Relaxed structures: ZrPd2

In ZrPd2, every Zr atom was replaced by Be or Hf. Each began in the structure of ZrPd2, and the atoms and the lattice relaxed within its symmetry.

ZrPd2 (I4/mmm), relaxed in LDA (ABINIT):
{"group": "I4/mmm", "cell": {"a": 3.389, "c": 8.524}, "sites": [["Pd", "4e", 0, 0, 0.3368], ["Zr", "2a", 0, 0, 0]]}

BePd2 (I4/mmm), relaxed in PBEsol (VASP):
{"group": "I4/mmm", "cell": {"a": 2.743, "c": 9.686}, "sites": [["Be", "2a", 0, 0, 0], ["Pd", "4e", 0, 0, 0.3556]]}

BePd2 (I4/mmm), relaxed in LDA (ABINIT):
{"group": "I4/mmm", "cell": {"a": 2.717, "c": 9.597}, "sites": [["Be", "2a", 0, 0, 0], ["Pd", "4e", 0, 0, 0.3556]]}

HfPd2 (I4/mmm), relaxed in PBEsol (VASP):
{"group": "I4/mmm", "cell": {"a": 3.381, "c": 8.616}, "sites": [["Hf", "2a", 0, 0, 0], ["Pd", "4e", 0, 0, 0.3383]]}

HfPd2 (I4/mmm), relaxed in LDA (ABINIT):
{"group": "I4/mmm", "cell": {"a": 3.342, "c": 8.515}, "sites": [["Hf", "2a", 0, 0, 0], ["Pd", "4e", 0, 0, 0.3384]]}
